Relaxed structures: BiCu

Films of BiCu with (11-20) faces were cut to different thicknesses. Each has the bulk's composition, and bare surfaces. The in-plane lattice was held at the bulk's, and all atoms relaxed.

BiCu (P63/mmc), relaxed in WC (SIESTA):
{"group": "P6_3/mmc", "cell": {"a": 4.407, "c": 5.07}, "sites": [["Bi", "2c", "1/3", "2/3", 0.25], ["Cu", "2a", 0, 0, 0]]}

The (11-20) surface of BiCu (P63/mmc), 4.4 Å film, relaxed in PBE (our DFT code):
8
Lattice="5.1893 0 0 0 7.6567 0 0 0 15.2109" pbc="T T F"
Bi 3.892 1.563 6.527
Bi 1.297 6.094 6.527
Cu 0 3.828 6.865
Cu 2.595 3.828 6.865
Cu 0 0 8.346
Cu 2.595 0 8.346
Bi 1.297 2.265 8.684
Bi 3.892 5.391 8.684

The (11-20) surface of BiCu (P63/mmc), 4.4 Å film, relaxed in r2SCAN (our DFT code):
8
Lattice="5.1611 0 0 0 7.5579 0 0 0 15.2109" pbc="T T F"
Bi 3.871 1.566 6.521
Bi 1.29 5.992 6.521
Cu 0 3.779 6.937
Cu 2.581 3.779 6.937
Cu 0 0 8.274
Cu 2.581 0 8.274
Bi 1.29 2.213 8.69
Bi 3.871 5.345 8.69

The (11-20) surface of BiCu (P63/mmc), 4.4 Å film, relaxed in WC (SIESTA):
8
Lattice="5.0699 0 0 0 7.6341 0 0 0 15.2109" pbc="T T F"
Bi 3.802 1.517 6.525
Bi 1.267 6.117 6.525
Cu 0 3.817 6.788
Cu 2.535 3.817 6.788
Cu 0 0 8.423
Cu 2.535 0 8.423
Bi 1.267 2.3 8.686
Bi 3.802 5.334 8.686

The (11-20) surface of BiCu (P63/mmc), 6.6 Å film, relaxed in PBE (our DFT code):
12
Lattice="5.1893 0 0 0 7.6567 0 0 0 17.4219" pbc="T T F"
Bi 3.892 1.328 6.505
Bi 1.297 6.328 6.505
Cu 0 3.828 6.678
Cu 2.595 3.828 6.678
Cu 0 0 8.711
Cu 2.595 0 8.711
Bi 1.297 2.399 8.711
Bi 3.892 5.258 8.711
Cu 0 3.828 10.744
Cu 2.595 3.828 10.744
Bi 3.892 1.328 10.917
Bi 1.297 6.328 10.917

The (11-20) surface of BiCu (P63/mmc), 6.6 Å film, relaxed in r2SCAN (our DFT code):
12
Lattice="5.1611 0 0 0 7.5579 0 0 0 17.4219" pbc="T T F"
Bi 3.871 1.336 6.521
Bi 1.29 6.222 6.521
Cu 0 3.779 6.737
Cu 2.581 3.779 6.737
Cu 0 0 8.711
Cu 2.581 0 8.711
Bi 1.29 2.35 8.711
Bi 3.871 5.208 8.711
Cu 0 3.779 10.685
Cu 2.581 3.779 10.685
Bi 3.871 1.336 10.901
Bi 1.29 6.222 10.901

The (11-20) surface of BiCu (P63/mmc), 6.6 Å film, relaxed in WC (SIESTA):
12
Lattice="5.0699 0 0 0 7.6341 0 0 0 17.4219" pbc="T T F"
Bi 3.802 1.254 6.478
Bi 1.267 6.38 6.478
Cu 0 3.817 6.653
Cu 2.535 3.817 6.653
Cu 0 0 8.711
Cu 2.535 0 8.711
Bi 1.267 2.415 8.711
Bi 3.802 5.219 8.711
Cu 0 3.817 10.769
Cu 2.535 3.817 10.769
Bi 3.802 1.254 10.944
Bi 1.267 6.38 10.944

The (11-20) surface of BiCu (P63/mmc), 8.8 Å film, relaxed in PBE (our DFT code):
16
Lattice="5.1893 0 0 0 7.6567 0 0 0 19.6328" pbc="T T F"
Bi 3.892 1.443 6.551
Bi 1.297 6.213 6.551
Cu 0 3.828 6.71
Cu 2.595 3.828 6.71
Cu 0 0 8.647
Cu 2.595 0 8.647
Bi 1.297 2.405 8.692
Bi 3.892 5.252 8.692
Bi 3.892 1.423 10.941
Bi 1.297 6.233 10.941
Cu 0 3.828 10.986
Cu 2.595 3.828 10.986
Cu 0 0 12.922
Cu 2.595 0 12.922
Bi 1.297 2.385 13.081
Bi 3.892 5.272 13.081

The (11-20) surface of BiCu (P63/mmc), 8.8 Å film, relaxed in r2SCAN (our DFT code):
16
Lattice="5.1611 0 0 0 7.5579 0 0 0 19.6328" pbc="T T F"
Bi 3.871 1.441 6.58
Bi 1.29 6.117 6.58
Cu 0 3.779 6.786
Cu 2.581 3.779 6.786
Cu 0 0 8.64
Cu 2.581 0 8.64
Bi 1.29 2.356 8.699
Bi 3.871 5.202 8.699
Bi 3.871 1.423 10.934
Bi 1.29 6.135 10.934
Cu 0 3.779 10.993
Cu 2.581 3.779 10.993
Cu 0 0 12.847
Cu 2.581 0 12.847
Bi 1.29 2.338 13.053
Bi 3.871 5.22 13.053

The (11-20) surface of BiCu (P63/mmc), 8.8 Å film, relaxed in WC (SIESTA):
16
Lattice="5.0699 0 0 0 7.6341 0 0 0 19.6328" pbc="T T F"
Bi 3.802 1.389 6.553
Bi 1.267 6.245 6.553
Cu 0 3.817 6.666
Cu 2.535 3.817 6.666
Cu 0 0 8.69
Cu 2.535 0 8.69
Bi 1.267 2.425 8.701
Bi 3.802 5.209 8.701
Bi 3.802 1.392 10.932
Cu 0 3.817 10.943
Cu 2.535 3.817 10.943
Bi 1.267 6.242 10.932
Cu 0 0 12.966
Cu 2.535 0 12.966
Bi 1.267 2.428 13.08
Bi 3.802 5.206 13.08

The (11-20) surface of BiCu (P63/mmc), 11.1 Å film, relaxed in PBE (our DFT code):
20
Lattice="5.1893 0 0 0 7.6567 0 0 0 21.8437" pbc="T T F"
Bi 3.892 1.386 6.52
Bi 1.297 6.271 6.52
Cu 0 3.828 6.621
Cu 2.595 3.828 6.621
Cu 0 0 8.671
Cu 2.595 0 8.671
Bi 1.297 2.452 8.667
Bi 3.892 5.204 8.667
Bi 3.892 1.3 10.922
Cu 0 3.828 10.922
Cu 2.595 3.828 10.922
Bi 1.297 6.357 10.922
Cu 0 0 13.173
Cu 2.595 0 13.173
Bi 1.297 2.452 13.177
Bi 3.892 5.204 13.177
Cu 0 3.828 15.223
Cu 2.595 3.828 15.223
Bi 3.892 1.386 15.324
Bi 1.297 6.271 15.324

The (11-20) surface of BiCu (P63/mmc), 11.1 Å film, relaxed in r2SCAN (our DFT code):
20
Lattice="5.1611 0 0 0 7.5579 0 0 0 21.8437" pbc="T T F"
Bi 3.871 1.392 6.566
Bi 1.29 6.166 6.566
Cu 0 3.779 6.707
Cu 2.581 3.779 6.707
Cu 0 0 8.701
Cu 2.581 0 8.701
Bi 1.29 2.399 8.691
Bi 3.871 5.159 8.691
Bi 3.871 1.294 10.922
Cu 0 3.779 10.922
Cu 2.581 3.779 10.922
Bi 1.29 6.263 10.922
Cu 0 0 13.143
Cu 2.581 0 13.143
Bi 1.29 2.399 13.153
Bi 3.871 5.159 13.153
Cu 0 3.779 15.137
Cu 2.581 3.779 15.137
Bi 3.871 1.392 15.278
Bi 1.29 6.166 15.278

The (11-20) surface of BiCu (P63/mmc), 11.1 Å film, relaxed in WC (SIESTA):
20
Lattice="5.0699 0 0 0 7.6341 0 0 0 21.8437" pbc="T T F"
Bi 3.802 1.322 6.514
Bi 1.267 6.312 6.514
Cu 0 3.817 6.609
Cu 2.535 3.817 6.609
Cu 0 0 8.695
Cu 2.535 0 8.695
Bi 1.267 2.465 8.693
Bi 3.802 5.169 8.693
Bi 3.802 1.288 10.922
Cu 0 3.817 10.922
Cu 2.535 3.817 10.922
Bi 1.267 6.346 10.922
Cu 0 0 13.149
Cu 2.535 0 13.149
Bi 1.267 2.465 13.15
Bi 3.802 5.169 13.15
Cu 0 3.817 15.234
Cu 2.535 3.817 15.234
Bi 3.802 1.322 15.329
Bi 1.267 6.312 15.329
